Relaxed structures: K3CoF6

In K3CoF6, a fraction x of the K atoms was replaced by Na. Every composition used one cell of 10 atoms with 3 of these sites, and the atoms and the lattice relaxed.

KNa2CoF6 (Fm-3m), spin-polarized, unstable to distortion according to a learned potential, relaxed in PBEsol (VASP):
{"group": "Fm-3m", "cell": {"a": 8.631}, "sites": [["Co", "4a", 0, 0, 0], ["F", "24e", 0, 0, 0.2205], ["K", "4b", 0, 0, 0.5], ["Na", "8c", 0.25, 0.25, 0.25]]}

Na3CoF6 (Fm-3m), spin-polarized, unstable to distortion according to a learned potential, relaxed in PBEsol (VASP):
{"group": "Fm-3m", "cell": {"a": 8.096}, "sites": [["Co", "4a", 0, 0, 0], ["F", "24e", 0, 0, 0.2346], ["Na", "4b", 0, 0, 0.5], ["Na", "8c", 0.25, 0.25, 0.25]]}
